Relaxed structures: Ge3N4

Films of Ge3N4 with (0001) faces were cut to different thicknesses. Each has the bulk's composition, and bare surfaces. The in-plane lattice was held at the bulk's, and all atoms relaxed.

The (0001) surface of Ge3N4 (P63/m), 4.6 Å film, relaxed in LDA (GPAW):
21
Lattice="8.029 0 0 -4.0145 6.9533 0 0 0 16.0732" pbc="T T F"
N 4.015 2.318 6.15
N -0.928 2.409 6.41
N 2.392 4.945 6.41
N -1.464 6.552 6.41
Ge 2.506 1.321 6.619
Ge 5.632 1.51 6.619
Ge 3.905 4.123 6.619
N 5.282 0.361 8.037
N 1.687 2.199 8.037
Ge -0.115 2.792 8.037
N 5.075 4.393 8.037
N 0 4.636 8.037
Ge 1.654 5.458 8.037
Ge -1.539 5.657 8.037
Ge 2.506 1.321 9.454
Ge 5.632 1.51 9.454
Ge 3.905 4.123 9.454
N -0.928 2.409 9.663
N 2.392 4.945 9.663
N -1.464 6.552 9.663
N 4.015 2.318 9.923

The (0001) surface of Ge3N4 (P63/m), 6.1 Å film, relaxed in LDA (GPAW):
28
Lattice="8.029 0 0 -4.0145 6.9533 0 0 0 17.6098" pbc="T T F"
N 4.015 2.318 6.18
N -1.1 2.521 6.397
N 2.381 4.74 6.397
N -1.281 6.645 6.397
Ge 2.515 1.386 6.714
Ge 5.571 1.485 6.714
Ge 3.958 4.082 6.714
Ge -0.169 2.812 7.918
Ge 1.664 5.401 7.918
Ge -1.495 5.694 7.918
N 5.483 0.282 8.067
N 1.517 2.063 8.067
N 0 4.636 8.137
N 5.043 4.607 8.067
N -1.028 2.346 9.543
N 4.015 2.318 9.473
N 2.497 4.89 9.543
N -1.469 6.671 9.543
Ge 5.51 1.26 9.692
Ge 2.351 1.552 9.692
Ge 4.183 4.142 9.692
Ge 0.057 2.871 10.896
Ge -1.557 5.469 10.896
Ge 1.5 5.567 10.896
N 5.296 0.308 11.213
N 1.633 2.213 11.213
N 5.114 4.433 11.213
N 0 4.636 11.43

The (0001) surface of Ge3N4 (P63/m), 7.7 Å film, relaxed in LDA (GPAW):
35
Lattice="8.029 0 0 -4.0145 6.9533 0 0 0 19.1464" pbc="T T F"
N 4.015 2.318 6.165
N -1.075 2.454 6.408
N 2.427 4.796 6.408
N -1.352 6.657 6.408
Ge 2.486 1.408 6.665
Ge 5.567 1.448 6.665
Ge 3.991 4.097 6.665
N 5.371 0.249 8.026
N 1.544 2.177 8.026
Ge -0.205 2.818 7.965
N 5.128 4.527 8.026
N 0 4.636 8.033
Ge 1.677 5.367 7.965
Ge -1.471 5.722 7.965
Ge 5.523 1.243 9.573
Ge 2.329 1.548 9.573
N -0.964 2.237 9.573
N 4.015 2.318 9.573
Ge 4.191 4.162 9.573
N 2.559 4.999 9.573
N -1.595 6.67 9.573
N 5.371 0.249 11.12
N 1.544 2.177 11.12
N 5.128 4.527 11.12
N 0 4.636 11.114
Ge -0.205 2.818 11.181
Ge 1.677 5.367 11.181
Ge -1.471 5.722 11.181
Ge 2.486 1.408 12.481
Ge 5.567 1.448 12.481
Ge 3.991 4.097 12.481
N -1.075 2.454 12.738
N 2.427 4.796 12.738
N -1.352 6.657 12.738
N 4.015 2.318 12.982
